Ta6NbC7 (R-3m)

The starting structure is that of TaC (Fm-3m), with 1/7 of the Ta replaced by Nb in one ordered arrangement.

How was it computed?
PBEsol: plane-wave DFT (VASP), gave the structure
PET-MAD-S 1.6: machine-learned potential, relaxed for itself

Computing times, on virtual CPUs of a shared server
Method | k-points | One run
PBEsol (VASP) | 12×12×12 | 2.6 min on 12 CPUs
SCAN (VASP) | 12×12×12 | 34 min on 16 CPUs
PET-MAD-S 1.6 | n/a | under 1 s on 1 CPU
One run is the wall time to compute the 14-atom cell from scratch, at fixed geometry with those k-points, plus any analysis of its bands, orbitals and charges, which differs between methods.

The density of states is a broadened average over interpolated bands, and can be 20% or more from the value at the Fermi level itself. The formation energy's elemental references include diamond-cubic C. The k-mesh alone can make changes of about 3% in the density of states, so its trend here is hardly resolved.

Where are the atoms?
The crystal is trigonal (R-3m). Its primitive cell in POSCAR format:
Ta6NbC7
1.0
1.5714 -2.7217 0
1.5714 2.7217 0
-1.5714 0.9072 17.9586
C Nb Ta
7 1 6
Direct
0.4285 0.2143 0.6428
0 0.5 0.5
0.5715 0.7857 0.3572
0.1429 0.0714 0.2143
0.7148 0.3574 0.0722
0.2852 0.6426 0.9278
0.8571 0.9286 0.7857
0 0 0
0.1427 0.5714 0.7141
0.7143 0.8571 0.5714
0.2857 0.1429 0.4286
0.8573 0.4286 0.2859
0.4284 0.7142 0.1427
0.5716 0.2858 0.8573

What does the calculation predict?
Method | Formation energy (eV/atom) | Volume per atom (Å³) | Bulk modulus (GPa) | Density of states within 0.4 eV of E_F (states/eV per atom)
PBEsol | −0.668 | 10.97 | n/a | 0.31
PET-MAD-S 1.6 | −0.729 | 11.13 | 249 | n/a

It has no band gap in PBEsol.

What is known of its stability?
At 0 K, PET-MAD-S 1.6 finds it unstable, with imaginary vibration in a supercell of 56 atoms (down to 72i cm⁻¹).